Relaxed structures: ZnCr2S4

Biaxial strain was applied to ZnCr2S4 in the (001) plane. Positive strain is tensile. The atoms and the rest of the lattice relaxed, so that the only stress is the imposed one.

ZnCr2S4 (Fd-3m), -0.8% biaxial strain in the (001) plane, spin-polarized, relaxed in PBE (GPAW):
{"group": "Fddd", "origin": 2, "cell": {"a": 9.951, "b": 9.952, "c": 10.112}, "sites": [["Cr", "16d", 0, 0, 0.5], ["S", "32h", 0.0094, 0.0095, 0.7379], ["Zn", "8a", 0.125, 0.125, 0.125]]}

ZnCr2S4 (Fd-3m), -1.6% biaxial strain in the (001) plane, spin-polarized, relaxed in PBE (GPAW):
{"group": "Fddd", "origin": 2, "cell": {"a": 9.871, "b": 9.872, "c": 10.192}, "sites": [["Cr", "16d", 0, 0, 0.5], ["S", "32h", 0.0084, 0.0084, 0.7363], ["Zn", "8a", 0.125, 0.125, 0.125]]}

ZnCr2S4 (Fd-3m), -2.4% biaxial strain in the (001) plane, spin-polarized, relaxed in PBE (GPAW):
{"group": "Fddd", "origin": 2, "cell": {"a": 9.791, "b": 9.792, "c": 10.271}, "sites": [["Cr", "16d", 0, 0, 0.5], ["S", "32h", 0.0074, 0.0074, 0.7347], ["Zn", "8a", 0.125, 0.125, 0.125]]}

ZnCr2S4 (Fd-3m), -2.4% biaxial strain in the (001) plane, other dimensions held, spin-polarized, relaxed in PBE (GPAW):
{"group": "Fddd", "origin": 2, "cell": {"a": 9.791, "b": 9.792, "c": 10.032}, "sites": [["Cr", "16d", 0, 0, 0.5], ["S", "32h", 0.0083, 0.0084, 0.7374], ["Zn", "8a", 0.125, 0.125, 0.125]]}
